Relaxed structures: Mg3Zn2O5

Hydrostatic pressure was applied to Mg3Zn2O5. The atoms and the lattice relaxed at each pressure.

Mg3Zn2O5 (R-3m), at 2 GPa, relaxed in PBE (VASP):
{"group": "R-3m", "cell": {"a": 3.017, "c": 36.95}, "sites": [["Mg", "3b", 0, 0, 0.5], ["Mg", "6c", 0, 0, 0.1008], ["O", "3a", 0, 0, 0], ["O", "6c", 0, 0, 0.1996], ["O", "6c", 0, 0, 0.402], ["Zn", "6c", 0, 0, 0.2992]]}

Mg3Zn2O5 (R-3m), at 4 GPa, relaxed in PBE (VASP):
{"group": "R-3m", "cell": {"a": 3.005, "c": 36.808}, "sites": [["Mg", "3b", 0, 0, 0.5], ["Mg", "6c", 0, 0, 0.1008], ["O", "3a", 0, 0, 0], ["O", "6c", 0, 0, 0.1996], ["O", "6c", 0, 0, 0.4021], ["Zn", "6c", 0, 0, 0.2992]]}

Mg3Zn2O5 (R-3m), at 8 GPa, relaxed in PBE (VASP):
{"group": "R-3m", "cell": {"a": 2.983, "c": 36.546}, "sites": [["Mg", "3b", 0, 0, 0.5], ["Mg", "6c", 0, 0, 0.1009], ["O", "3a", 0, 0, 0], ["O", "6c", 0, 0, 0.1995], ["O", "6c", 0, 0, 0.4021], ["Zn", "6c", 0, 0, 0.2991]]}
